Crystal record: TaW5Nb (Fmm2)

This crystal was built from TaW5Mo (Fmm2; itself made from W by substitution) by replacing Mo by Nb.

The DFT code relaxed the cell in r2SCAN, with the DFT code's soft PAW datasets, plane waves to 500 eV, Gaussian smearing of 0.1 eV. A copy was also relaxed with PBEsol and the machine-learned potential MACE-MPA-0.

Computing times, on virtual CPUs of a shared AMD EPYC server
Method | k-points | One run
r2SCAN | 15×15×15 | 5.6 min on 2 CPUs
PBEsol | 15×15×15 | 3.1 min on 2 CPUs
r2SCAN+rVV10 | 15×15×15 | 2.3 min on 2 CPUs
HSE06 | 12×12×12 | 92 s on 16 CPUs
MACE-MPA-0 | n/a | under 1 s on 1 CPU
One run is the wall time to compute the 7-atom cell from scratch, at fixed geometry with those k-points, plus any analysis of its bands, orbitals and charges, which differs between methods.

The density of states is a broadened average over interpolated bands, and can be 20% or more from the value at the Fermi level itself.

The crystal is orthorhombic (Fmm2). Its primitive cell in JSON:
{"lattice_angstrom": [[-2.7724, -0.0002, 0.0], [-0.9324, 2.611, 0.0], [0.92, 1.3056, -15.8556]], "species": ["Nb", "Ta", "W", "W", "W", "W", "W"], "fractional": [[0.1425, 0.8575, 0.285], [0.8575, 0.1425, 0.7151], [0.9999, 0.0001, 0.9997], [0.4302, 0.5698, 0.8603], [0.2849, 0.7151, 0.5697], [0.7156, 0.2844, 0.4311], [0.5695, 0.4305, 0.139]]}

At 0 K, PBEsol finds no imaginary vibration at the zone centre.

Property | Method and value
Formation energy (eV/atom) | r2SCAN gives −0.055, PBEsol gives −0.059, MACE-MPA-0 gives −0.058
Volume per atom (Å³) | r2SCAN gives 16.40, PBEsol gives 16.14, MACE-MPA-0 gives 16.63
Bulk modulus (GPa) | PBEsol gives 284, MACE-MPA-0 gives 327
Density of states at E_F (states/eV per atom) | r2SCAN gives 0.39, PBEsol gives 0.42
Shear modulus (GPa) | PBEsol gives 125, MACE-MPA-0 gives 121
Debye temperature from elasticity (K) | PBEsol gives 352, MACE-MPA-0 gives 349
Highest phonon at Γ (cm⁻¹) | PBEsol gives 232, MACE-MPA-0 gives 221

It has no band gap in r2SCAN. It has none in HSE06 either.